Relaxed structures: HfSnO4

Films of HfSnO4 with (100) faces were cut to different thicknesses. Each has the bulk's composition, and bare surfaces. Indices refer to the conventional cell of the ordered crystal (Cmmm). On the tetragonal axes of the simpler crystal in which Sn and Hf aren't told apart, (100) is of the type {110}. The in-plane lattice was held at the bulk's, and all atoms relaxed.

The (100) surface of HfSnO4 (Cmmm), 6.7 Å film, relaxed in r2SCAN (VASP):
12
Lattice="6.8191 0 0 0 3.1975 0 0 0 18.9738" pbc="T T F"
O 3.41 1.599 6.337
Hf 3.41 0 7.448
O 1.278 0 7.672
O 5.541 0 7.672
Sn 0 1.599 8.05
O 3.41 1.599 8.962
O 0 1.599 10.012
Sn 3.41 1.599 10.924
O 2.132 0 11.302
O 4.687 0 11.302
Hf 0 0 11.526
O 0 1.599 12.636

The (100) surface of HfSnO4 (Cmmm), 6.7 Å film, relaxed in LDA (GPAW):
12
Lattice="6.7628 0 0 0 3.1695 0 0 0 18.9738" pbc="T T F"
O 3.381 1.585 6.352
Hf 3.381 0 7.47
O 1.265 0 7.698
O 5.498 0 7.698
Sn 0 1.585 8.067
O 3.381 1.585 8.967
O 0 1.585 10.007
Sn 3.381 1.585 10.907
O 2.116 0 11.275
O 4.647 0 11.275
Hf 0 0 11.504
O 0 1.585 12.621

The (100) surface of HfSnO4 (Cmmm), 6.7 Å film, relaxed in PBE (CP2K):
12
Lattice="6.8783 0 0 0 3.2342 0 0 0 18.9738" pbc="T T F"
O 3.439 1.617 6.349
Hf 3.439 0 7.433
O 1.301 0 7.642
O 5.577 0 7.642
Sn 0 1.617 8.044
O 3.439 1.617 8.942
O 0 1.617 10.031
Sn 3.439 1.617 10.929
O 2.138 0 11.332
O 4.741 0 11.332
Hf 0 0 11.54
O 0 1.617 12.625

The (100) surface of HfSnO4 (Cmmm), 10.1 Å film, relaxed in r2SCAN (VASP):
18
Lattice="6.8191 0 0 0 3.1975 0 0 0 22.3346" pbc="T T F"
O 3.41 1.599 6.51
O 1.264 0 7.591
Hf 3.41 0 7.639
O 5.555 0 7.591
Sn 0 1.599 7.852
O 3.41 1.599 9.122
O 0 1.599 9.844
Hf 0 0 11.167
O 2.044 0 11.167
O 4.775 0 11.167
Sn 3.41 1.599 11.167
O 0 1.599 12.491
O 3.41 1.599 13.212
Sn 0 1.599 14.483
O 1.264 0 14.744
Hf 3.41 0 14.696
O 5.555 0 14.744
O 3.41 1.599 15.824

The (100) surface of HfSnO4 (Cmmm), 10.1 Å film, relaxed in LDA (GPAW):
18
Lattice="6.7628 0 0 0 3.1695 0 0 0 22.3346" pbc="T T F"
O 3.381 1.585 6.544
O 1.251 0 7.618
O 5.511 0 7.618
Hf 3.381 0 7.678
Sn 0 1.585 7.875
O 3.381 1.585 9.147
O 0 1.585 9.846
Hf 0 0 11.167
O 2.034 0 11.167
O 4.729 0 11.167
Sn 3.381 1.585 11.167
O 0 1.585 12.488
O 3.381 1.585 13.187
Sn 0 1.585 14.459
O 1.251 0 14.716
Hf 3.381 0 14.657
O 5.511 0 14.716
O 3.381 1.585 15.791

The (100) surface of HfSnO4 (Cmmm), 10.1 Å film, relaxed in PBE (CP2K):
18
Lattice="6.8783 0 0 0 3.2342 0 0 0 22.3346" pbc="T T F"
O 3.439 1.617 6.511
O 1.286 0 7.545
O 5.592 0 7.545
Hf 3.439 0 7.616
Sn 0 1.617 7.83
O 3.439 1.617 9.089
O 0 1.617 9.855
Hf 0 0 11.167
O 2.043 0 11.167
O 4.835 0 11.167
Sn 3.439 1.617 11.167
O 0 1.617 12.48
O 3.439 1.617 13.246
Sn 0 1.617 14.505
Hf 3.439 0 14.719
O 1.286 0 14.79
O 5.592 0 14.79
O 3.439 1.617 15.823

The (100) surface of HfSnO4 (Cmmm), 13.4 Å film, relaxed in r2SCAN (VASP):
24
Lattice="6.8191 0 0 0 3.1975 0 0 0 25.6955" pbc="T T F"
O 3.41 1.599 6.392
Hf 3.41 0 7.515
O 1.267 0 7.626
O 5.552 0 7.626
Sn 0 1.599 7.939
O 3.41 1.599 9.004
O 0 1.599 9.924
Sn 3.41 1.599 11.011
O 2.067 0 11.138
O 4.752 0 11.138
Hf 0 0 11.304
O 0 1.599 12.569
O 3.41 1.599 13.126
Hf 3.41 0 14.391
O 1.342 0 14.557
O 5.477 0 14.557
Sn 0 1.599 14.685
O 3.41 1.599 15.771
O 0 1.599 16.692
Sn 3.41 1.599 17.756
O 2.142 0 18.07
O 4.677 0 18.07
Hf 0 0 18.181
O 0 1.599 19.303

The (100) surface of HfSnO4 (Cmmm), 13.4 Å film, relaxed in LDA (GPAW):
24
Lattice="6.7628 0 0 0 3.1695 0 0 0 25.6955" pbc="T T F"
O 3.381 1.585 6.431
Hf 3.381 0 7.56
O 1.254 0 7.676
O 5.509 0 7.676
Sn 0 1.585 7.987
O 3.381 1.585 9.034
O 0 1.585 9.95
Sn 3.381 1.585 11.018
O 2.055 0 11.147
O 4.707 0 11.147
Hf 0 0 11.323
O 0 1.585 12.587
O 3.381 1.585 13.108
Hf 3.381 0 14.372
O 1.326 0 14.549
O 5.437 0 14.549
Sn 0 1.585 14.678
O 3.381 1.585 15.746
O 0 1.585 16.661
Sn 3.381 1.585 17.709
O 2.127 0 18.019
O 4.636 0 18.019
Hf 0 0 18.136
O 0 1.585 19.264

The (100) surface of HfSnO4 (Cmmm), 13.4 Å film, relaxed in PBE (CP2K):
24
Lattice="6.8783 0 0 0 3.2342 0 0 0 25.6955" pbc="T T F"
O 3.439 1.617 6.363
Hf 3.439 0 7.46
O 1.29 0 7.556
O 5.589 0 7.556
Sn 0 1.617 7.9
O 3.439 1.617 8.943
O 0 1.617 9.914
Sn 3.439 1.617 10.977
O 2.074 0 11.129
O 4.804 0 11.129
Hf 0 0 11.294
O 0 1.617 12.531
O 3.439 1.617 13.164
Hf 3.439 0 14.401
O 1.365 0 14.567
O 5.514 0 14.567
Sn 0 1.617 14.719
O 3.439 1.617 15.781
O 0 1.617 16.753
Sn 3.439 1.617 17.795
O 2.15 0 18.14
O 4.729 0 18.14
Hf 0 0 18.236
O 0 1.617 19.332
